Relaxed structures: Pb2HfTiO6

One point defect at a time was put into Pb2HfTiO6: O vacancy (next to 1 Hf); O interstitial; Hf interstitial. The perfect cell has 30 atoms. Its lattice was held, and the atoms relaxed.

Pb2HfTiO6 (P4mm), relaxed in PBE:
{"group": "P4mm", "cell": {"a": 5.678, "c": 4.353}, "sites": [["Hf", "1a", 0, 0, 0.4461], ["O", "1a", 0, 0, 0.902], ["O", "1b", 0.5, 0.5, 0.8618], ["O", "4d", 0.2573, 0.2573, 0.368], ["Pb", "2c", 0, 0.5, 0.0094], ["Ti", "1b", 0.5, 0.5, 0.4603]]}

A neutral O vacancy (next to 1 Hf) in Pb2HfTiO6 (P4mm), 30-atom cell, relaxed in PBE:
29
Lattice="5.6781 4.3535 0 0 4.3535 -5.6781 -5.6781 4.3535 5.6781" pbc="T T T"
O 1.499 6.111 -4.396
Hf 2.862 10.778 -2.862
Pb -0.445 4.068 -2.815
Hf 2.754 5.947 -2.754
O 4.396 6.111 -1.499
O -1.408 5.951 -1.397
O 1.373 6.19 -1.373
O 1.414 10.298 -1.414
Ti -0.004 2.033 0.004
O 0.03 3.791 -0.03
Pb -2.844 4.402 -0.04
Ti 0.02 6.363 -0.02
O -0.044 8.112 0.044
Pb -2.832 8.776 -0.033
Ti 0 10.715 0
O -0.038 12.476 0.038
Pb 2.815 4.068 0.445
O -4.268 5.959 1.344
O -1.348 10.329 1.348
O -1.365 1.707 1.365
O -1.369 5.916 1.369
O 1.397 5.951 1.408
O -2.837 4.009 2.837
Pb 0.04 4.402 2.844
Hf -2.819 6.284 2.819
O -2.756 8.293 2.756
Pb 0.033 8.776 2.832
O -4.27 5.942 4.27
O -1.344 5.959 4.268

A neutral O vacancy (next to 1 Hf) in Pb2HfTiO6 (P4mm), 30-atom cell, relaxed in r2SCAN+rVV10:
29
Lattice="5.6356 4.2113 0 0 4.2113 -5.6356 -5.6356 4.2113 5.6356" pbc="T T T"
O 1.492 5.933 -4.368
Pb -0.396 3.93 -2.799
Pb 0.009 8.414 -2.806
Hf 2.832 10.372 -2.832
Hf 2.738 5.828 -2.738
O 4.368 5.933 -1.492
O -1.398 5.754 -1.375
O 1.362 6.017 -1.362
O 1.399 9.93 -1.399
Ti 0.002 1.954 -0.002
O 0.049 3.721 -0.049
Ti 0.008 6.125 -0.008
Pb -2.81 8.441 -0.006
Pb 2.806 8.414 -0.009
Ti 0.005 10.349 -0.005
O -0.016 12.12 0.016
O -0.06 7.885 0.06
Pb 2.799 3.93 0.396
O -4.236 5.767 1.333
O -1.338 10.024 1.338
O -1.351 1.678 1.351
O -1.365 5.713 1.365
O 1.375 5.754 1.398
O -2.709 8.055 2.709
O -2.824 3.872 2.824
Hf -2.811 6.067 2.811
Pb 0.006 8.441 2.81
O -4.243 5.758 4.243
O -1.333 5.767 4.236

A neutral O interstitial in Pb2HfTiO6 (P4mm), 30-atom cell, relaxed in PBE:
31
Lattice="5.6781 4.3535 0 0 4.3535 -5.6781 -5.6781 4.3535 5.6781" pbc="T T T"
O 1.259 5.904 -4.176
Hf 2.804 6.308 -2.788
Pb 0.049 8.776 -2.817
Hf 2.798 10.695 -2.791
Pb -0.027 4.442 -2.735
O 2.779 8.308 -2.745
O 1.163 10.462 -1.576
O 4.27 5.961 -1.354
O 1.306 5.998 -1.338
O -1.461 6.08 -1.278
O -0.065 3.716 0.03
Pb -2.571 4.223 0.034
Ti -0.093 10.671 0.04
O -0.151 12.433 -0.03
Ti -0.015 1.949 0.055
Pb 2.795 4.378 0.071
Ti 0.008 6.483 0.077
O 0.057 8.244 0.128
Pb -2.862 8.746 0.114
O -3.869 6.234 0.878
O 1.41 5.952 1.339
O -1.639 10.382 1.285
O -1.45 1.6 1.402
O -1.279 5.992 1.488
O -4.885 6.242 1.937
O -2.974 3.991 2.697
Hf -2.879 6.242 2.902
O -2.854 8.249 2.921
Pb -0.097 8.477 3.118
O -1.444 5.926 4.319
O -4.279 5.894 4.469

A neutral O interstitial in Pb2HfTiO6 (P4mm), 30-atom cell, relaxed in r2SCAN+rVV10:
31
Lattice="5.6356 4.2113 0 0 4.2113 -5.6356 -5.6356 4.2113 5.6356" pbc="T T T"
O 1.241 5.735 -4.145
Hf 2.793 6.065 -2.763
Pb 0.051 8.444 -2.807
Pb 0.006 4.253 -2.706
O 2.734 8.075 -2.73
Hf 2.791 10.287 -2.749
O 1.127 10.144 -1.577
O 1.287 5.821 -1.331
O 4.237 5.784 -1.338
O -1.456 5.896 -1.245
O -0.067 3.648 0.032
Ti -0.086 10.298 0.045
O -0.115 12.08 -0.013
Ti -0.009 1.869 0.055
Pb -2.552 4.009 0.068
Pb 2.791 4.186 0.089
Ti 0.009 6.259 0.078
O 0.054 8.032 0.129
Pb -2.834 8.44 0.098
O -3.834 6.016 0.867
O 1.395 5.754 1.329
O -1.64 10.088 1.254
O -1.448 1.568 1.384
O -1.267 5.805 1.49
O -4.848 6.024 1.911
O -2.991 3.872 2.662
Hf -2.856 6.03 2.868
O -2.891 8.033 2.868
Pb -0.029 8.135 3.104
O -1.438 5.762 4.282
O -4.243 5.719 4.427

A neutral Hf interstitial in Pb2HfTiO6 (P4mm), 30-atom cell, relaxed in PBE:
31
Lattice="5.6781 4.3535 0 0 4.3535 -5.6781 -5.6781 4.3535 5.6781" pbc="T T T"
O 1.584 6.185 -4.528
Pb -0.566 4.262 -3.818
Hf 2.823 6.21 -2.852
Hf 2.798 10.795 -2.806
O 2.653 8.2 -2.614
Hf 0.893 3.879 -1.597
O 1.146 5.93 -1.542
O 1.243 10.216 -1.541
O 4.144 5.896 -1.228
O -1.615 6.101 -1.17
O 0.352 12.398 -0.299
Pb 2.893 8.584 -0.177
Ti 0.111 10.603 -0.146
Ti -0.059 6.423 0.008
O -0.001 8.183 -0.038
Pb -2.738 8.701 0.009
Ti -0.071 1.82 0.05
O -0.17 3.915 0.084
Pb 2.961 4.18 0.189
O -4.209 5.913 1.251
O 1.503 5.99 1.268
O -1.214 6.157 1.53
O -1.293 10.261 1.501
O -1.327 2.2 1.632
Pb 0.126 4.193 2.625
Pb 0.041 8.708 2.732
Hf -2.774 6.179 2.77
O -3.059 8.27 2.821
O -2.991 4.07 3.034
O -4.477 6.212 4.073
O -1.549 6.101 4.454
